Relaxed structures: Ag4TeS5

Hydrostatic pressure was applied to Ag4TeS5. The atoms and the lattice relaxed at each pressure.

Ag4TeS5 (I4/m), at 2.5 GPa, relaxed in r2SCAN (VASP):
{"group": "I4/m", "cell": {"a": 8.458, "c": 5.258}, "sites": [["Ag", "8h", 0.1022, 0.7029, 0.5], ["S", "2b", 0, 0, 0.5], ["S", "8h", 0.0868, 0.7041, 0], ["Te", "2a", 0, 0, 0]]}

Ag4TeS5 (I4/m), at 2.5 GPa, relaxed in PBEsol (GPAW):
{"group": "I4/m", "cell": {"a": 8.294, "c": 5.233}, "sites": [["Ag", "8h", 0.1033, 0.7025, 0.5], ["S", "2b", 0, 0, 0.5], ["S", "8h", 0.0924, 0.6988, 0], ["Te", "2a", 0, 0, 0]]}

Ag4TeS5 (I4/m), at 5 GPa, relaxed in r2SCAN (VASP):
{"group": "I4/m", "cell": {"a": 8.369, "c": 5.228}, "sites": [["Ag", "8h", 0.1021, 0.7027, 0.5], ["S", "2b", 0, 0, 0.5], ["S", "8h", 0.089, 0.7028, 0], ["Te", "2a", 0, 0, 0]]}

Ag4TeS5 (I4/m), at 5 GPa, relaxed in PBEsol (GPAW):
{"group": "I4/m", "cell": {"a": 8.224, "c": 5.2}, "sites": [["Ag", "8h", 0.1034, 0.7025, 0.5], ["S", "2b", 0, 0, 0.5], ["S", "8h", 0.0936, 0.6978, 0], ["Te", "2a", 0, 0, 0]]}

Ag4TeS5 (I4/m), at 7.5 GPa, relaxed in r2SCAN (VASP):
{"group": "I4/m", "cell": {"a": 8.295, "c": 5.199}, "sites": [["Ag", "8h", 0.1021, 0.7025, 0.5], ["S", "2b", 0, 0, 0.5], ["S", "8h", 0.0905, 0.7017, 0], ["Te", "2a", 0, 0, 0]]}

Ag4TeS5 (I4/m), at 7.5 GPa, relaxed in PBEsol (GPAW):
{"group": "I4/m", "cell": {"a": 8.163, "c": 5.169}, "sites": [["Ag", "8h", 0.1035, 0.7026, 0.5], ["S", "2b", 0, 0, 0.5], ["S", "8h", 0.0944, 0.697, 0], ["Te", "2a", 0, 0, 0]]}
